Relaxed structures: CoO

Films of CoO with (10-10) faces were cut to different thicknesses. Each has the bulk's composition, and bare surfaces. The in-plane lattice was held at the bulk's, and all atoms relaxed.

The (10-10) surface of CoO (P63mc), 4.7 Å film, spin-polarized, not the ground state, relaxed in PBEsol:
8
Lattice="2.6968 0 0 0 5.8551 0 0 0 16.1139" pbc="T T F"
O 1.348 3.88 6.482
O 0 0.991 6.675
Co 1.348 5.62 6.885
Co 0 2.763 7.122
Co 0 5.691 8.992
Co 1.348 2.692 9.228
O 0 3.918 9.439
O 1.348 0.952 9.631

The (10-10) surface of CoO (P63mc), 7.0 Å film, spin-polarized, not the ground state, relaxed in PBEsol:
12
Lattice="2.6968 0 0 0 5.8551 0 0 0 18.4493" pbc="T T F"
O 1.348 4.121 6.117
O 0 1.22 6.62
Co 0 3.066 6.809
Co 1.348 5.818 6.827
O 0 3.349 8.752
Co 0 5.235 8.836
Co 1.348 2.307 9.613
O 1.348 0.421 9.697
Co 1.348 0.138 11.641
Co 0 2.89 11.622
O 1.348 4.147 11.829
O 0 1.193 12.332

The (10-10) surface of CoO (P63mc), 9.3 Å film, spin-polarized, not the ground state, relaxed in PBEsol:
16
Lattice="2.6968 0 0 0 5.8551 0 0 0 20.7847" pbc="T T F"
O 1.348 4.213 6.088
O 0 1.325 6.568
Co 1.348 0.069 6.73
Co 0 3.185 6.832
O 0 3.403 8.735
Co 0 5.306 8.779
O 1.348 0.657 9.437
Co 1.348 2.495 9.758
Co 1.348 5.423 11.027
O 1.348 3.584 11.348
O 0 0.475 12.049
Co 0 2.378 12.006
Co 0 0.257 13.953
Co 1.348 2.997 14.055
O 0 4.252 14.217
O 1.348 1.286 14.696

The (10-10) surface of CoO (P63mc), 11.7 Å film, spin-polarized, not the ground state, relaxed in PBEsol (doubtful):
20
Lattice="2.6968 0 0 0 5.8551 0 0 0 23.1201" pbc="T T F"
O 1.348 4.246 6.048
O 0 1.359 6.546
Co 1.348 0.101 6.709
Co 0 3.216 6.78
O 0 3.462 8.679
Co 0 5.39 8.707
O 1.348 0.656 9.52
Co 1.348 2.528 9.679
O 1.348 3.7 11.107
Co 1.348 5.549 11.212
Co 0 2.621 11.908
O 0 0.772 12.013
Co 0 5.456 13.441
O 0 3.583 13.6
O 1.348 0.535 14.441
Co 1.348 2.463 14.413
Co 1.348 0.288 16.34
Co 0 3.029 16.411
O 1.348 4.287 16.574
O 0 1.318 17.072
